Relaxed structures: TiH2

In TiH2, every Ti atom was replaced by Cr or Zr. Each began in the structure of TiH2, and the atoms and the lattice relaxed within its symmetry.

ZrH2 (I4/mmm), held on the lattice of TiH2, relaxed in PBE (Quantum ESPRESSO):
{"group": "I4/mmm", "cell": {"a": 3.203, "c": 4.205}, "sites": [["H", "4d", 0, 0.5, 0.25], ["Zr", "2a", 0, 0, 0]]}
